HfTiI5Br (Amm2)

This crystal was modelled from Zr2I5Br (Amm2) by replacing Zr by Ti, then making a 2 + 2 superlattice of Ti and Hf (100) planes ({0001} on the underlying hexagonal axes).

VASP relaxed the cell in rev-vdW-DF2, with PBE PAW potentials (Ti_sv, Br, I, Hf_pv), a 450 eV cutoff, Gaussian smearing of 0.1 eV. That geometry also served for r2SCAN+D3(BJ) (GPAW) and the hybrid HSE06+D3(BJ) (VASP).

Computing times, on virtual CPUs of a shared Intel Xeon server
Method | k-points | One run
rev-vdW-DF2 (VASP) | 5×5×2 | not given
r2SCAN+D3(BJ) (GPAW) | 5×5×2 | 44 min on 8 CPUs
HSE06+D3(BJ) (VASP) | 3×3×1 | not given
HSEsol (VASP) | 3×3×1 | not given
PBEsol+DMFT (w2dynamics) | 6×6×4 | not given
One run is the wall time to compute the 16-atom cell from scratch, at fixed geometry with those k-points, plus any analysis of its bands, orbitals and charges, which differs between methods. DMFT's k-points and times are for primitive cells, which can have fewer atoms, and one run covers its bands and all the iterations of its loop.

In a related crystal, the spin moment per atom still moved on a denser k-mesh. rev-vdW-DF2 often misses the gap of magnetic compounds like this one. The formation energy's elemental references include the Br2 molecule and the I2 molecule. The density of states is a broadened average over interpolated bands, and can be 20% or more from the value at the Fermi level itself. The spins were started parallel, and another order may lie lower. A review of the runs doubts the spin moment per atom from rev-vdW-DF2 (VASP) and r2SCAN+D3(BJ) (GPAW), as the k-mesh, or the interpolation on it, may be too coarse.

The crystal is orthorhombic (Amm2). Its primitive cell in POSCAR format:
HfTiI5Br
1.0
3.4785 -6.1536 0
-7.1794 0.0016 0
0 0 -12.6731
Br Hf Ti I
2 2 2 10
Direct
0.698 0 0.7539
0.698 0 0.2461
0.9985 0 0.6315
0.9985 0 0.3685
0.9975 0 0.119
0.9975 0 0.881
0.3249 0 0
0.3309 0 0.5
0.6654 0.6817 0
0.663 0.6757 0.5
0.9837 0.3183 0
0.9873 0.3243 0.5
0.0002 0.6727 0.755
0.0002 0.6727 0.245
0.3275 0.3273 0.755
0.3275 0.3273 0.245

Method | Formation energy (eV/atom) | Spin moment per atom (μB) | Volume per atom (Å³) | Density of states within 0.4 eV of E_F (states/eV per atom)
rev-vdW-DF2 | −1.252 | 0.06 | 34.99 | 0.53
r2SCAN+D3(BJ) | n/a | 0.06 | n/a | 0.32
HSE06+D3(BJ) | n/a | 0.12 | n/a | n/a

It has no band gap in rev-vdW-DF2, and the states at the Fermi level are mainly Ti d. Dynamical mean-field theory (PBEsol+DMFT in w2dynamics; U = 4.6 eV and J = 0.57 eV on Ti d; a static U of 3 eV on Br p and 3 eV on I p) describes the paramagnet at 600 K. Such results depend on U and J, and some true Mott insulators stay metals. The paramagnet is a metal whose quasiparticles are damped, so its mass enhancement is rough. It has a mass enhancement of 3.2 and unscreened d moments of up to 1.2 μB.